Crystal record: Ag2PbTe3 (Imm2)

This crystal was modelled from Cu2SnTe3 (Imm2) by replacing Sn by Pb, then replacing Cu by Ag.

How was it computed?
r2SCAN: meta-GGA DFT, gave the structure
HSE06: hybrid DFT, relaxed for itself
PBEsol: plane-wave DFT, relaxed for itself
PET-OMat-S: machine-learned potential, relaxed for itself

Computing times, on virtual CPUs of a shared AMD EPYC server
Method | k-points | One run
r2SCAN | 9×9×9 | 3.6 min on 1 CPU
PBEsol | 9×9×9 | 2.6 min on 1 CPU
r2SCAN+SOC | 9×9×9 | 2.9 min on 4 CPUs
HISS | 9×9×9 | 1.8 min on 16 CPUs
HSE06 | 9×9×9 | 2 min on 16 CPUs
PET-OMat-S | n/a | under 1 s on 1 CPU
One run is the wall time to compute the 6-atom cell from scratch, at fixed geometry with those k-points, plus any analysis of its bands, orbitals and charges, which differs between methods.

HSE06 tends to make a metal's bands too wide and its moments too large, so a GGA is often nearer to measurement. The density of states is a broadened average over interpolated bands, and can be 20% or more from the value at the Fermi level itself.

Where are the atoms?
{"space_group": "Imm2 (No. 44)", "abc_angstrom": [4.689, 13.81, 6.418], "angles": [90, 90, 90], "sites": [["Ag", "4d", 0, 0.3314, 0.9983], ["Pb", "2a", 0, 0, 0.0259], ["Te", "2b", 0, 0.5, 0.2405], ["Te", "4d", 0, 0.1752, 0.2712]]}

What is known of its stability?
At 0 K, r2SCAN finds no imaginary vibration at the zone centre.

What does the calculation predict?
Formation energy (eV/atom): r2SCAN gives −0.114, HSE06 gives −0.144, PBEsol gives −0.009, PET-OMat-S gives −0.096
Volume per atom (Å³): r2SCAN gives 34.63, HSE06 gives 34.72, PBEsol gives 33.38, PET-OMat-S gives 35.50
Bulk modulus (GPa): PBEsol gives 43, PET-OMat-S gives 35
Density of states at E_F (states/eV per atom): r2SCAN gives 0.30, HSE06 gives 0.11, PBEsol gives 0.41
Shear modulus (GPa): PBEsol gives 10, PET-OMat-S gives 8
Debye temperature from elasticity (K): PBEsol gives 127, PET-OMat-S gives 115
Highest phonon at Γ (cm⁻¹): r2SCAN gives 145, PBEsol gives 148, PET-OMat-S gives 135

It has no band gap in r2SCAN, and the states at the Fermi level are mainly Te p. It has none in HISS or HSE06 either.